Relaxed structures: SrPt2B2C

In SrPt2B2C, every Sr atom was replaced by Ca or Ba. Each began in the structure of SrPt2B2C, and the atoms and the lattice relaxed within its symmetry.

SrPt2B2C (I4/mmm), relaxed in r2SCAN (our DFT code):
{"group": "I4/mmm", "cell": {"a": 3.911, "c": 10.55}, "sites": [["B", "4e", 0, 0, 0.3606], ["C", "2b", 0, 0, 0.5], ["Pt", "4d", 0, 0.5, 0.25], ["Sr", "2a", 0, 0, 0]]}

SrPt2B2C (I4/mmm), relaxed in PBEsol (our DFT code):
{"group": "I4/mmm", "cell": {"a": 3.879, "c": 10.535}, "sites": [["B", "4e", 0, 0, 0.36], ["C", "2b", 0, 0, 0.5], ["Pt", "4d", 0, 0.5, 0.25], ["Sr", "2a", 0, 0, 0]]}

SrPt2B2C (I4/mmm), relaxed in MS-PBEl (VASP):
{"group": "I4/mmm", "cell": {"a": 3.893, "c": 10.623}, "sites": [["B", "4e", 0, 0, 0.3612], ["C", "2b", 0, 0, 0.5], ["Pt", "4d", 0, 0.5, 0.25], ["Sr", "2a", 0, 0, 0]]}

SrPt2B2C (I4/mmm), relaxed in r2SCAN+rVV10 (our DFT code):
{"group": "I4/mmm", "cell": {"a": 3.898, "c": 10.532}, "sites": [["B", "4e", 0, 0, 0.3605], ["C", "2b", 0, 0, 0.5], ["Pt", "4d", 0, 0.5, 0.25], ["Sr", "2a", 0, 0, 0]]}

SrPt2B2C (I4/mmm), relaxed in LDA (SIESTA):
{"group": "I4/mmm", "cell": {"a": 3.866, "c": 10.493}, "sites": [["B", "4e", 0, 0, 0.3584], ["C", "2b", 0, 0, 0.5], ["Pt", "4d", 0, 0.5, 0.25], ["Sr", "2a", 0, 0, 0]]}

CaPt2B2C (I4/mmm), relaxed in r2SCAN+rVV10 (our DFT code):
{"group": "I4/mmm", "cell": {"a": 3.814, "c": 10.582}, "sites": [["B", "4e", 0, 0, 0.3618], ["C", "2b", 0, 0, 0.5], ["Ca", "2a", 0, 0, 0], ["Pt", "4d", 0, 0.5, 0.25]]}

BaPt2B2C (I4/mmm), relaxed in PBEsol (our DFT code):
{"group": "I4/mmm", "cell": {"a": 3.988, "c": 10.481}, "sites": [["B", "4e", 0, 0, 0.3587], ["Ba", "2a", 0, 0, 0], ["C", "2b", 0, 0, 0.5], ["Pt", "4d", 0, 0.5, 0.25]]}

BaPt2B2C (I4/mmm), relaxed in MS-PBEl (VASP):
{"group": "I4/mmm", "cell": {"a": 4.005, "c": 10.551}, "sites": [["B", "4e", 0, 0, 0.3598], ["Ba", "2a", 0, 0, 0], ["C", "2b", 0, 0, 0.5], ["Pt", "4d", 0, 0.5, 0.25]]}

BaPt2B2C (I4/mmm), relaxed in r2SCAN+rVV10 (our DFT code):
{"group": "I4/mmm", "cell": {"a": 4.017, "c": 10.481}, "sites": [["B", "4e", 0, 0, 0.3593], ["Ba", "2a", 0, 0, 0], ["C", "2b", 0, 0, 0.5], ["Pt", "4d", 0, 0.5, 0.25]]}

BaPt2B2C (I4/mmm), relaxed in LDA (SIESTA):
{"group": "I4/mmm", "cell": {"a": 3.973, "c": 10.441}, "sites": [["B", "4e", 0, 0, 0.3571], ["Ba", "2a", 0, 0, 0], ["C", "2b", 0, 0, 0.5], ["Pt", "4d", 0, 0.5, 0.25]]}

CaPt2B2C (I4/mmm), held on the lattice of SrPt2B2C, relaxed in r2SCAN (our DFT code):
{"group": "I4/mmm", "cell": {"a": 3.911, "c": 10.55}, "sites": [["B", "4e", 0, 0, 0.3607], ["C", "2b", 0, 0, 0.5], ["Ca", "2a", 0, 0, 0], ["Pt", "4d", 0, 0.5, 0.25]]}

CaPt2B2C (I4/mmm), held on the lattice of SrPt2B2C, relaxed in PBEsol (our DFT code):
{"group": "I4/mmm", "cell": {"a": 3.879, "c": 10.535}, "sites": [["B", "4e", 0, 0, 0.36], ["C", "2b", 0, 0, 0.5], ["Ca", "2a", 0, 0, 0], ["Pt", "4d", 0, 0.5, 0.25]]}

CaPt2B2C (I4/mmm), held on the lattice of SrPt2B2C, relaxed in r2SCAN+rVV10 (our DFT code):
{"group": "I4/mmm", "cell": {"a": 3.898, "c": 10.532}, "sites": [["B", "4e", 0, 0, 0.3605], ["C", "2b", 0, 0, 0.5], ["Ca", "2a", 0, 0, 0], ["Pt", "4d", 0, 0.5, 0.25]]}
